Relaxed structures: Fe2TeO6

The amount of N in Fe2TeO6 was varied, by putting it in place of one O atom (site 2 of 2) in cells of 36 and 18 atoms. In each cell the atoms and the lattice relaxed.

Fe2TeO6 (P42/mnm), spin-polarized, relaxed in r2SCAN (VASP):
{"group": "P4_2/mnm", "cell": {"a": 4.627, "c": 9.094}, "sites": [["Fe", "4e", 0, 0, 0.164], ["O", "4f", 0.2036, 0.2036, 0], ["O", "8j", 0.1916, 0.1916, 0.34], ["Te", "2b", 0, 0, 0.5]]}

N substituting for O (site 2 of 2) in Fe2TeO6 (P42/mnm), 4.17% N, spin-polarized, relaxed in r2SCAN (VASP):
{"group": "Imm2", "cell": {"a": 6.546, "b": 18.136, "c": 6.55}, "sites": [["Fe", "4d", 0, 0.0808, 0.9939], ["Fe", "4d", 0, 0.168, 0.497], ["Fe", "4d", 0, 0.3319, 0.5002], ["Fe", "4d", 0, 0.4177, 0.9994], ["N", "2a", 0, 0, 0.8097], ["O", "2a", 0, 0, 0.2061], ["O", "2b", 0, 0.5, 0.2038], ["O", "2b", 0, 0.5, 0.7964], ["O", "4d", 0, 0.1685, 0.19], ["O", "4d", 0, 0.169, 0.8078], ["O", "4d", 0, 0.3294, 0.8086], ["O", "4d", 0, 0.3294, 0.1918], ["O", "8e", 0.191, 0.4194, 0.5015], ["O", "8e", 0.1924, 0.0807, 0.5002], ["O", "8e", 0.2037, 0.2501, 0.4997], ["Te", "2a", 0, 0, 0.5004], ["Te", "2b", 0, 0.5, 0.4999], ["Te", "4d", 0, 0.2494, 0.0001]]}

N substituting for O (site 2 of 2) in Fe2TeO6 (P42/mnm), 4.17% N, spin-polarized, relaxed in PBEsol (VASP) (doubtful):
{"group": "Imm2", "cell": {"a": 6.274, "b": 17.928, "c": 6.275}, "sites": [["Fe", "4d", 0, 0.0815, 0.9943], ["Fe", "4d", 0, 0.1663, 0.4986], ["Fe", "4d", 0, 0.334, 0.5006], ["Fe", "4d", 0, 0.4156, 0.9996], ["N", "2a", 0, 0, 0.83], ["O", "2a", 0, 0, 0.188], ["O", "2b", 0, 0.5, 0.1831], ["O", "2b", 0, 0.5, 0.8168], ["O", "4d", 0, 0.1624, 0.798], ["O", "4d", 0, 0.1637, 0.1993], ["O", "4d", 0, 0.3362, 0.8011], ["O", "4d", 0, 0.3363, 0.1984], ["O", "8e", 0.1835, 0.2502, 0.5006], ["O", "8e", 0.1981, 0.4131, 0.5012], ["O", "8e", 0.1998, 0.087, 0.4978], ["Te", "2a", 0, 0, 0.5029], ["Te", "2b", 0, 0.5, 0.5006], ["Te", "4d", 0, 0.2491, 0.0002]]}
